Tetragonal Ca2PdSn from first principles

This crystal was modelled from Ca2PtSn (P4/mmm) by replacing Pt by Pd.

We optimised the atoms and lattice with plane-wave r2SCAN in our DFT code, keeping the symmetry. For comparison we relaxed it with PBEsol (our DFT code).

Computing times, on virtual CPUs of a shared AMD EPYC server
Method | k-points | One run
r2SCAN (our DFT code) | 10×10×4 | 32 s on 1 CPU
PBEsol (our DFT code) | 10×10×4 | 18 s on 1 CPU
r2SCAN+SOC (our DFT code) | 10×10×4 | 76 s on 1 CPU
OFR2 (VASP) | 10×10×4 | not given
HSE06 (our DFT code) | 8×8×3 | 36 s on 2 CPUs
HISS (our DFT code) | 8×8×3 | 40 s on 2 CPUs
One run is the wall time to compute the 4-atom cell from scratch, at fixed geometry with those k-points, plus any analysis of its bands, orbitals and charges, which differs between methods.

A machine-learned potential finds that this structure, once disturbed, distorts and gains at least 7 meV per atom. The plasma energy is the unscreened one, from the bands' slopes on the Fermi surface, which was sampled on a fine grid of its own, and not on the k-mesh. It is not the plasmon's energy, which is shifted by transitions between bands. Among metals that have been measured, Drude fits to optical data mostly come within 10% of such values for simple and noble metals. They are up to about 40% lower for transition metals and their compounds, and lower still for strongly correlated ones. The mean over directions is a root mean square, and can be far from the value in any one direction: here the values in the basal plane and along c differ by a factor of up to 2.0. The product ρλ of resistivity and mean free path follows from the Fermi surface alone, which was sampled on a fine grid of its own, and not on the k-mesh. It assumes one mean free path λ for all electrons, and gives neither ρ nor λ by itself. The smaller it is, the less resistivity a thin film's or wire's surfaces add. As a guide to real films it is rough: among metals that have been measured, fits to resistivity against thickness match it for some, and are larger for most, at times tenfold. The mean over directions is a harmonic one, and can be far from the value in any one direction: here the values in the basal plane and along c differ by a factor of up to 3.5.

The crystal is tetragonal (P4/mmm). Its primitive cell in POSCAR format:
Ca2PdSn
1.0
3.4594 0 0
0 3.4594 0
0 0 8.24
Ca Sn Pd
2 1 1
Direct
0 0 0.217
0 0 0.783
0.5 0.5 0.5
0.5 0.5 0

At 0 K, PBEsol finds no imaginary vibration at the zone centre, though the machine-learned potential PET-OMAD-S finds it unstable, with imaginary vibration in a supercell of 64 atoms (down to 51i cm⁻¹).

Formation energy (eV/atom): r2SCAN gives −0.674, PBEsol gives −0.653
Volume per atom (Å³): r2SCAN gives 24.65, PBEsol gives 23.89
Drude plasma energy (mean over directions), in eV: r2SCAN gives 5.44, PBEsol gives 5.41
Resistivity times mean free path, ρλ (mean over directions), in 10⁻¹⁶ Ω m²: r2SCAN gives 16.4, PBEsol gives 15.7

It has no band gap in r2SCAN. It has none in HSE06 or HISS either.